Relaxed structures: Y5Si3

In Y5Si3, one Y atom in 30 (8-fold site) was replaced by Ag or Pb. All runs used one cell of 48 atoms, in which the atoms and the lattice relaxed.

Y5Si3 (P63/mcm), relaxed in r2SCAN+rVV10:
{"group": "P6_3/mcm", "cell": {"a": 8.438, "c": 6.372}, "sites": [["Si", "6g", 0, 0.3939, 0.75], ["Y", "4d", "1/3", "2/3", 0], ["Y", "6g", 0, 0.2435, 0.25]]}

Ag substituting for Y (8-fold site) in Y5Si3 (P63/mcm), 1 in 30, relaxed in r2SCAN:
{"group": "R32", "cell": {"a": 14.637, "c": 19.058}, "sites": [["Ag", "3b", 0, 0, 0.5], ["Si", "18f", 0.0707, 0.2009, 0.2519], ["Si", "18f", 0.0709, 0.2014, 0.9173], ["Si", "18f", 0.0721, 0.2072, 0.5807], ["Y", "3a", 0, 0, 0], ["Y", "6c", 0, 0, 0.1691], ["Y", "6c", 0, 0, 0.3399], ["Y", "9d", 0, 0.3339, 0], ["Y", "9e", 0, 0.3392, 0.5], ["Y", "18f", 0.0803, 0.8281, 0.7474], ["Y", "18f", 0.0807, 0.8289, 0.0844], ["Y", "18f", 0.0819, 0.8346, 0.4206]]}

Ag substituting for Y (8-fold site) in Y5Si3 (P63/mcm), 1 in 30, relaxed in PBEsol:
{"group": "R32", "cell": {"a": 14.492, "c": 18.707}, "sites": [["Ag", "3b", 0, 0, 0.5], ["Si", "18f", 0.0702, 0.2012, 0.9179], ["Si", "18f", 0.0704, 0.2006, 0.2517], ["Si", "18f", 0.0708, 0.2058, 0.579], ["Y", "3a", 0, 0, 0], ["Y", "6c", 0, 0, 0.1689], ["Y", "6c", 0, 0, 0.3396], ["Y", "9d", 0, 0.3347, 0], ["Y", "9e", 0, 0.3399, 0.5], ["Y", "18f", 0.0805, 0.8286, 0.7475], ["Y", "18f", 0.0809, 0.829, 0.0845], ["Y", "18f", 0.0818, 0.8344, 0.4201]]}

Ag substituting for Y (8-fold site) in Y5Si3 (P63/mcm), 1 in 30, relaxed in r2SCAN+rVV10:
{"group": "R32", "cell": {"a": 14.606, "c": 18.97}, "sites": [["Ag", "3b", 0, 0, 0.5], ["Si", "18f", 0.0706, 0.2009, 0.2519], ["Si", "18f", 0.0708, 0.2014, 0.9173], ["Si", "18f", 0.0719, 0.207, 0.5805], ["Y", "3a", 0, 0, 0], ["Y", "6c", 0, 0, 0.169], ["Y", "6c", 0, 0, 0.3399], ["Y", "9d", 0, 0.334, 0], ["Y", "9e", 0, 0.3392, 0.5], ["Y", "18f", 0.0803, 0.8281, 0.7474], ["Y", "18f", 0.0807, 0.8288, 0.0844], ["Y", "18f", 0.0818, 0.8345, 0.4205]]}

Ag substituting for Y (8-fold site) in Y5Si3 (P63/mcm), 1 in 30, relaxed in HSE06:
{"group": "R32", "cell": {"a": 14.604, "c": 19.015}, "sites": [["Ag", "3b", 0, 0, 0.5], ["Si", "18f", 0.07, 0.2005, 0.2518], ["Si", "18f", 0.0705, 0.2012, 0.9172], ["Si", "18f", 0.0713, 0.2068, 0.5808], ["Y", "3a", 0, 0, 0], ["Y", "6c", 0, 0, 0.1689], ["Y", "6c", 0, 0, 0.3396], ["Y", "9d", 0, 0.3338, 0], ["Y", "9e", 0, 0.3389, 0.5], ["Y", "18f", 0.08, 0.8276, 0.7477], ["Y", "18f", 0.0807, 0.8285, 0.0842], ["Y", "18f", 0.0814, 0.8337, 0.4205]]}

Pb substituting for Y (8-fold site) in Y5Si3 (P63/mcm), 1 in 30, relaxed in r2SCAN:
{"group": "R32", "cell": {"a": 14.689, "c": 19.073}, "sites": [["Pb", "3b", 0, 0, 0.5], ["Si", "18f", 0.0703, 0.2011, 0.9169], ["Si", "18f", 0.0714, 0.2015, 0.2518], ["Si", "18f", 0.074, 0.2105, 0.5845], ["Y", "3a", 0, 0, 0], ["Y", "6c", 0, 0, 0.1692], ["Y", "6c", 0, 0, 0.3389], ["Y", "9d", 0, 0.3329, 0], ["Y", "9e", 0, 0.3365, 0.5], ["Y", "18f", 0.0797, 0.8293, 0.0847], ["Y", "18f", 0.0813, 0.5853, 0.414], ["Y", "18f", 0.0824, 0.8319, 0.4187]]}

Pb substituting for Y (8-fold site) in Y5Si3 (P63/mcm), 1 in 30, relaxed in PBEsol:
{"group": "R32", "cell": {"a": 14.542, "c": 18.735}, "sites": [["Pb", "3b", 0, 0, 0.5], ["Si", "18f", 0.0695, 0.2008, 0.9172], ["Si", "18f", 0.0708, 0.2012, 0.2517], ["Si", "18f", 0.0734, 0.2098, 0.5843], ["Y", "3a", 0, 0, 0], ["Y", "6c", 0, 0, 0.1689], ["Y", "6c", 0, 0, 0.3382], ["Y", "9d", 0, 0.3331, 0], ["Y", "9e", 0, 0.3364, 0.5], ["Y", "18f", 0.0795, 0.8292, 0.0848], ["Y", "18f", 0.0815, 0.5852, 0.4141], ["Y", "18f", 0.0826, 0.8322, 0.4185]]}

Pb substituting for Y (8-fold site) in Y5Si3 (P63/mcm), 1 in 30, relaxed in r2SCAN+rVV10:
{"group": "R32", "cell": {"a": 14.656, "c": 18.986}, "sites": [["Pb", "3b", 0, 0, 0.5], ["Si", "18f", 0.0701, 0.201, 0.9169], ["Si", "18f", 0.0713, 0.2015, 0.2518], ["Si", "18f", 0.0739, 0.2103, 0.5844], ["Y", "3a", 0, 0, 0], ["Y", "6c", 0, 0, 0.1691], ["Y", "6c", 0, 0, 0.3388], ["Y", "9d", 0, 0.3329, 0], ["Y", "9e", 0, 0.3365, 0.5], ["Y", "18f", 0.0797, 0.8292, 0.0847], ["Y", "18f", 0.0813, 0.5853, 0.414], ["Y", "18f", 0.0824, 0.8319, 0.4187]]}

Pb substituting for Y (8-fold site) in Y5Si3 (P63/mcm), 1 in 30, relaxed in HSE06:
{"group": "R32", "cell": {"a": 14.651, "c": 19.022}, "sites": [["Pb", "3b", 0, 0, 0.5], ["Si", "18f", 0.0698, 0.2009, 0.917], ["Si", "18f", 0.0708, 0.2011, 0.2518], ["Si", "18f", 0.073, 0.2098, 0.5842], ["Y", "3a", 0, 0, 0], ["Y", "6c", 0, 0, 0.1691], ["Y", "6c", 0, 0, 0.339], ["Y", "9d", 0, 0.3331, 0], ["Y", "9e", 0, 0.3362, 0.5], ["Y", "18f", 0.0799, 0.829, 0.0844], ["Y", "18f", 0.0811, 0.5855, 0.4143], ["Y", "18f", 0.082, 0.8311, 0.4187]]}
